Computed properties of BaSeF6 (C2)

BaSeF6 was built from BaSF6 (C2) by replacing S by Se.

PBEsol: plane-wave DFT (GPAW), gave the structure
HSE06: hybrid DFT (VASP), at the PBEsol geometry
r2SCAN: meta-GGA DFT (GPAW), at the PBEsol geometry

Computing times, on virtual CPUs of a shared Intel Xeon server
Method | k-points | One run
PBEsol (GPAW) | 6×6×5 | 1.7 min on 2 CPUs
r2SCAN (GPAW) | 6×6×5 | 3.1 min on 8 CPUs
HSE06 (VASP) | 3×3×3 | not given
HSE12s (VASP) | 3×3×3 | not given
HSE06+BSE (VASP) | 5×5×4 | not given
One run is the wall time to compute the 8-atom cell from scratch, at fixed geometry with those k-points, plus any analysis of its bands, orbitals and charges, which differs between methods. The time of a method with +BSE in its name includes its semilocal bands and screening, but not the run whose gap it borrows.

The cell's proportions changed by 37% as it relaxed. Optical values are for the mean permittivity over polarisations, from direct transitions, broadened by 0.1 eV or more, and lack excitons, local fields and phonons. They have a k-mesh of their own (10×10×8), which can leave them a few per cent off. For HSE06 they come from the transitions of PBEsol, all moved by the difference between the direct gaps, which can jump by a few tenths of an eV where that gap changes its k-point or its bands. The onset of absorption is not the band gap. In tests on known crystals, it was typically 23% too low in PBEsol and 8% too low in r2SCAN, but 9% too high with the hybrid HSE06.

Property | Method and value
Band gap (eV) | PBEsol gives 4.33, HSE06 gives 5.76, r2SCAN gives 4.71
Formation energy (eV/atom) | PBEsol gives −2.551
Volume per atom (Å³) | PBEsol gives 14.82
Onset of strong absorption (10 per μm), in eV | PBEsol gives 4.41, HSE06 gives 5.80

In PBEsol the gap is indirect; the valence edge is mainly F p; the conduction edge is mainly Se p and F p. VdW-DF3-opt2 in the program Quantum ESPRESSO has no result, as it relaxes the parent to another structure. Local-orbital LDA in the program SIESTA has no result, as it relaxes the parent to another structure. Excitons were added by the Bethe-Salpeter equation (HSE06+BSE, in VASP), on PBEsol bands moved rigidly to the gap of HSE06. In tests, such excitons' binding energies lay up to 35% above those of published calculations. The ions are held still. In a polar crystal their screening weakens the real binding, at times severalfold if it is well under 1 eV. The equation's k-mesh and limited bands can put its refractive index 5% off, or 10% near the absorption edge. HSE06's gap is often 1 to 3 eV too narrow in a wide-gap crystal, and about 1 eV in a thin film, which puts the excitons too low by as much, and an index up to 15% too high. In HSE06+BSE, the lowest direct exciton's binding energy is 1.74 eV, the lowest bright exciton's energy is 4.09 eV, the onset of strong absorption is 3.98 eV and the mean refractive index at 589 nm is 1.82. The binding energy counts from the smallest direct gap, and that exciton is bright.

The crystal is monoclinic (C2). Its primitive cell in JSON:
{"lattice_angstrom": [[3.2152, -3.7107, 0.3417], [3.2152, 3.7107, 0.3417], [-1.5597, 0.0, 4.8044]], "species": ["F", "F", "F", "F", "F", "F", "Se", "Ba"], "fractional": [[0.7322, 0.4329, 0.7513], [0.5671, 0.2678, 0.2487], [0.4412, 0.8301, 0.8219], [0.1699, 0.5588, 0.1781], [0.2042, 0.2306, 0.5656], [0.7694, 0.7958, 0.4344], [0.4697, 0.5303, 0.5], [0.9926, 0.0074, 0.0]]}